Relaxed structures: SrTiF5

Hydrostatic pressure was applied to SrTiF5. The atoms and the lattice relaxed at each pressure.

SrTiF5 (C2/c), spin-polarized, relaxed in r2SCAN (our DFT code):
{"group": "C2/c", "cell": {"a": 9.435, "b": 6.82, "c": 7.914, "beta": 114.72}, "sites": [["F", "4e", 0, 0.077, 0.25], ["F", "8f", 0.0108, 0.2922, 0.9722], ["F", "8f", 0.2198, 0.0183, 0.6127], ["Sr", "4e", 0, 0.4543, 0.25], ["Ti", "4a", 0, 0, 0]]}

SrTiF5 (C2/c), spin-polarized, relaxed in optPBE-vdW (VASP):
{"group": "C2/c", "cell": {"a": 9.515, "b": 6.887, "c": 7.996, "beta": 114.67}, "sites": [["F", "4e", 0, 0.0771, 0.25], ["F", "8f", 0.0157, 0.2922, 0.9736], ["F", "8f", 0.2198, 0.0256, 0.614], ["Sr", "4e", 0, 0.4542, 0.25], ["Ti", "4a", 0, 0, 0]]}

SrTiF5 (C2/c), spin-polarized, relaxed in r2SCAN+D3(BJ) (our DFT code):
{"group": "C2/c", "cell": {"a": 9.41, "b": 6.8, "c": 7.893, "beta": 114.73}, "sites": [["F", "4e", 0, 0.0772, 0.25], ["F", "8f", 0.0119, 0.2925, 0.9723], ["F", "8f", 0.2201, 0.0196, 0.6133], ["Sr", "4e", 0, 0.4539, 0.25], ["Ti", "4a", 0, 0, 0]]}

SrTiF5 (C2/c), spin-polarized, relaxed in r2SCANh (our DFT code):
{"group": "C2/c", "cell": {"a": 9.42, "b": 6.81, "c": 7.903, "beta": 114.74}, "sites": [["F", "4e", 0, 0.0761, 0.25], ["F", "8f", 0.0102, 0.2919, 0.9721], ["F", "8f", 0.2199, 0.0176, 0.6126], ["Sr", "4e", 0, 0.4545, 0.25], ["Ti", "4a", 0, 0, 0]]}

SrTiF5 (C2/c), spin-polarized, relaxed in LDA (SIESTA):
{"group": "C2/c", "cell": {"a": 9.164, "b": 6.557, "c": 7.798, "beta": 113.7}, "sites": [["F", "4e", 0, 0.0594, 0.25], ["F", "8f", 0.0392, 0.2931, 0.9863], ["F", "8f", 0.22, 0.0605, 0.6136], ["Sr", "4e", 0, 0.4527, 0.25], ["Ti", "4a", 0, 0, 0]]}

SrTiF5 (C2/c), at 1.5 GPa, spin-polarized, relaxed in r2SCAN (our DFT code):
{"group": "C2/c", "cell": {"a": 9.376, "b": 6.759, "c": 7.861, "beta": 114.79}, "sites": [["F", "4e", 0, 0.0772, 0.75], ["F", "8f", 0.0179, 0.2929, 0.4746], ["F", "8f", 0.2202, 0.0274, 0.1152], ["Sr", "4e", 0, 0.4533, 0.75], ["Ti", "4a", 0, 0, 0]]}

SrTiF5 (C2/c), at 1.5 GPa, spin-polarized, relaxed in PBEsol (our DFT code):
{"group": "C2/c", "cell": {"a": 9.319, "b": 6.724, "c": 7.831, "beta": 114.51}, "sites": [["F", "4e", 0, 0.0763, 0.25], ["F", "8f", 0.0168, 0.2935, 0.9743], ["F", "8f", 0.2206, 0.0282, 0.6151], ["Sr", "4e", 0, 0.4531, 0.25], ["Ti", "4a", 0, 0, 0]]}

SrTiF5 (C2/c), at 1.5 GPa, spin-polarized, relaxed in r2SCAN+D3(BJ) (our DFT code):
{"group": "C2/c", "cell": {"a": 9.291, "b": 6.702, "c": 7.846, "beta": 114.25}, "sites": [["F", "4e", 0, 0.0763, 0.25], ["F", "8f", 0.0302, 0.2934, 0.9805], ["F", "8f", 0.2192, 0.0443, 0.6155], ["Sr", "4e", 0, 0.4539, 0.25], ["Ti", "4a", 0, 0, 0]]}

SrTiF5 (C2/c), at 1.5 GPa, spin-polarized, relaxed in HSE06 (our DFT code):
{"group": "C2/c", "cell": {"a": 9.387, "b": 6.79, "c": 7.889, "beta": 114.8}, "sites": [["F", "4e", 0, 0.0753, 0.25], ["F", "8f", 0.0111, 0.292, 0.9723], ["F", "8f", 0.2206, 0.0185, 0.6131], ["Sr", "4e", 0, 0.455, 0.25], ["Ti", "4a", 0, 0, 0]]}

SrTiF5 (C2/c), at 1.5 GPa, spin-polarized, relaxed in r2SCANh (our DFT code):
{"group": "C2/c", "cell": {"a": 9.364, "b": 6.753, "c": 7.852, "beta": 114.81}, "sites": [["F", "4e", 0, 0.0764, 0.75], ["F", "8f", 0.0163, 0.2926, 0.474], ["F", "8f", 0.2204, 0.0253, 0.1146], ["Sr", "4e", 0, 0.4535, 0.75], ["Ti", "4a", 0, 0, 0]]}

SrTiF5 (C2/c), at 3 GPa, spin-polarized, relaxed in r2SCAN (our DFT code):
{"group": "C2/c", "cell": {"a": 8.797, "b": 6.377, "c": 7.892, "beta": 111.71}, "sites": [["F", "4e", 0, 0.0697, 0.25], ["F", "8f", 0.0732, 0.297, 0.0043], ["F", "8f", 0.2136, 0.1038, 0.6159], ["Sr", "4e", 0, 0.4668, 0.25], ["Ti", "4a", 0, 0, 0]]}

SrTiF5 (C2/c), at 3 GPa, spin-polarized, relaxed in PBEsol (our DFT code):
{"group": "C2/c", "cell": {"a": 9.001, "b": 6.48, "c": 7.819, "beta": 112.94}, "sites": [["F", "4e", 0, 0.0639, 0.25], ["F", "8f", 0.0547, 0.2953, 0.9931], ["F", "8f", 0.2177, 0.0814, 0.6152], ["Sr", "4e", 0, 0.4565, 0.25], ["Ti", "4a", 0, 0, 0]]}

SrTiF5 (C2/c), at 3 GPa, spin-polarized, relaxed in r2SCAN+D3(BJ) (our DFT code):
{"group": "C2/c", "cell": {"a": 8.424, "b": 6.002, "c": 8.007, "beta": 110.92}, "sites": [["F", "4e", 0, 0.0609, 0.25], ["F", "8f", 0.098, 0.3044, 0.0231], ["F", "8f", 0.2081, 0.1425, 0.622], ["Sr", "4e", 0, 0.4872, 0.25], ["Ti", "4a", 0, 0, 0]]}

SrTiF5 (C2/c), at 3 GPa, spin-polarized, relaxed in r2SCANh (our DFT code):
{"group": "C2/c", "cell": {"a": 8.824, "b": 6.405, "c": 7.872, "beta": 111.86}, "sites": [["F", "4e", 0, 0.0705, 0.25], ["F", "8f", 0.0696, 0.2962, 0.002], ["F", "8f", 0.2142, 0.0985, 0.6151], ["Sr", "4e", 0, 0.4652, 0.25], ["Ti", "4a", 0, 0, 0]]}

SrTiF5 (C2/c), at 4.5 GPa, spin-polarized, relaxed in r2SCAN (our DFT code):
{"group": "C2/c", "cell": {"a": 8.283, "b": 5.844, "c": 8.058, "beta": 110.69}, "sites": [["F", "4e", 0, 0.0558, 0.25], ["F", "8f", 0.1059, 0.3082, 0.0299], ["F", "8f", 0.2059, 0.1566, 0.6233], ["Sr", "4e", 0, 0.4966, 0.25], ["Ti", "4a", 0, 0, 0]]}

SrTiF5 (C2/c), at 4.5 GPa, spin-polarized, relaxed in PBEsol (our DFT code):
{"group": "C2/c", "cell": {"a": 8.456, "b": 6.033, "c": 7.906, "beta": 111.18}, "sites": [["F", "4e", 0, 0.0579, 0.25], ["F", "8f", 0.0934, 0.3024, 0.0185], ["F", "8f", 0.2108, 0.1362, 0.6223], ["Sr", "4e", 0, 0.48, 0.25], ["Ti", "4a", 0, 0, 0]]}

SrTiF5 (C2/c), at 4.5 GPa, spin-polarized, relaxed in r2SCAN+D3(BJ) (our DFT code):
{"group": "C2/c", "cell": {"a": 8.192, "b": 5.729, "c": 8.089, "beta": 110.76}, "sites": [["F", "4e", 0, 0.0502, 0.25], ["F", "8f", 0.1108, 0.3111, 0.0347], ["F", "8f", 0.2049, 0.1658, 0.6239], ["Sr", "4e", 0, 0.4969, 0.75], ["Ti", "4a", 0, 0, 0]]}

SrTiF5 (C2/c), at 4.5 GPa, spin-polarized, relaxed in r2SCANh (our DFT code):
{"group": "C2/c", "cell": {"a": 8.296, "b": 5.873, "c": 8.035, "beta": 110.71}, "sites": [["F", "4e", 0, 0.0568, 0.25], ["F", "8f", 0.1037, 0.3071, 0.028], ["F", "8f", 0.2065, 0.1529, 0.6233], ["Sr", "4e", 0, 0.4944, 0.25], ["Ti", "4a", 0, 0, 0]]}

SrTiF5 (C2/c), at 6 GPa, spin-polarized, relaxed in r2SCAN (our DFT code):
{"group": "C2/c", "cell": {"a": 8.145, "b": 5.684, "c": 8.099, "beta": 110.76}, "sites": [["F", "4e", 0, 0.0482, 0.25], ["F", "8f", 0.1129, 0.3123, 0.0366], ["F", "8f", 0.2047, 0.1695, 0.624], ["Sr", "4e", 0, 0.494, 0.75], ["Ti", "4a", 0, 0, 0]]}

SrTiF5 (C2/c), at 6 GPa, spin-polarized, relaxed in PBEsol (our DFT code):
{"group": "C2/c", "cell": {"a": 8.172, "b": 5.724, "c": 7.997, "beta": 110.61}, "sites": [["F", "4e", 0, 0.0489, 0.25], ["F", "8f", 0.109, 0.3099, 0.0322], ["F", "8f", 0.2068, 0.1636, 0.6252], ["Sr", "4e", 0, 0.4996, 0.25], ["Ti", "4a", 0, 0, 0]]}

SrTiF5 (C2/c), at 6 GPa, spin-polarized, relaxed in optPBE-vdW (VASP):
{"group": "C2/c", "cell": {"a": 8.218, "b": 5.735, "c": 8.182, "beta": 110.81}, "sites": [["F", "4e", 0, 0.0445, 0.25], ["F", "8f", 0.1135, 0.3118, 0.0369], ["F", "8f", 0.2051, 0.1712, 0.6242], ["Sr", "4e", 0, 0.4931, 0.75], ["Ti", "4a", 0, 0, 0]]}

SrTiF5 (C2/c), at 6 GPa, spin-polarized, relaxed in r2SCAN+D3(BJ) (our DFT code):
{"group": "C2/c", "cell": {"a": 8.085, "b": 5.614, "c": 8.113, "beta": 110.89}, "sites": [["F", "4e", 0, 0.0439, 0.25], ["F", "8f", 0.1158, 0.3141, 0.0394], ["F", "8f", 0.2046, 0.1745, 0.6239], ["Sr", "4e", 0, 0.4901, 0.75], ["Ti", "4a", 0, 0, 0]]}

SrTiF5 (C2/c), at 6 GPa, spin-polarized, relaxed in HSE06 (our DFT code):
{"group": "C2/c", "cell": {"a": 8.492, "b": 6.122, "c": 7.918, "beta": 111.13}, "sites": [["F", "4e", 0, 0.0651, 0.25], ["F", "8f", 0.0901, 0.3008, 0.0152], ["F", "8f", 0.2109, 0.1289, 0.6211], ["Sr", "4e", 0, 0.4791, 0.25], ["Ti", "4a", 0, 0, 0]]}

SrTiF5 (C2/c), at 6 GPa, spin-polarized, relaxed in r2SCANh (our DFT code):
{"group": "C2/c", "cell": {"a": 8.139, "b": 5.694, "c": 8.084, "beta": 110.7}, "sites": [["F", "4e", 0, 0.0489, 0.25], ["F", "8f", 0.1119, 0.3117, 0.0355], ["F", "8f", 0.2049, 0.1677, 0.624], ["Sr", "4e", 0, 0.4953, 0.75], ["Ti", "4a", 0, 0, 0]]}

SrTiF5 (C2/c), at 6 GPa, spin-polarized, relaxed in LDA (SIESTA):
{"group": "C2/c", "cell": {"a": 7.887, "b": 5.482, "c": 8.015, "beta": 110.52}, "sites": [["F", "4e", 0, 0.033, 0.25], ["F", "8f", 0.1203, 0.3126, 0.0428], ["F", "8f", 0.2062, 0.186, 0.6262], ["Sr", "4e", 0, 0.4855, 0.75], ["Ti", "4a", 0, 0, 0]]}
